Relaxed structures: HfN

Superlattices of HfN and ScN were built with (001) interfaces. Each has n planes of Hf and then n of Sc, and n was varied. Each stands free: its atoms and lattice relaxed, so the two kinds of layer share one in-plane lattice. The two pure crystals are given unstrained, in the same structure.

HfScN2 (P4/mmm), 1 + 1 superlattice, relaxed in PBE:
{"group": "P4/mmm", "cell": {"a": 3.199, "c": 4.517}, "sites": [["Hf", "1b", 0, 0, 0.5], ["N", "1a", 0, 0, 0], ["N", "1d", 0.5, 0.5, 0.5], ["Sc", "1c", 0.5, 0.5, 0]]}

HfScN2 (P4/nmm), 2 + 2 superlattice, relaxed in PBE:
{"group": "P4/nmm", "origin": 2, "cell": {"a": 3.2, "c": 9.058}, "sites": [["Hf", "2c", 0.25, 0.25, 0.1312], ["N", "2c", 0.25, 0.25, 0.3733], ["N", "2c", 0.25, 0.25, 0.8746], ["Sc", "2c", 0.25, 0.25, 0.6202]]}

HfScN2 (P4/mmm), 3 + 3 superlattice, relaxed in PBE:
{"group": "P4/mmm", "cell": {"a": 3.203, "c": 13.566}, "sites": [["Hf", "1c", 0.5, 0.5, 0], ["Hf", "2g", 0, 0, 0.171], ["N", "1a", 0, 0, 0], ["N", "1d", 0.5, 0.5, 0.5], ["N", "2g", 0, 0, 0.3325], ["N", "2h", 0.5, 0.5, 0.1689], ["Sc", "1b", 0, 0, 0.5], ["Sc", "2h", 0.5, 0.5, 0.3379]]}
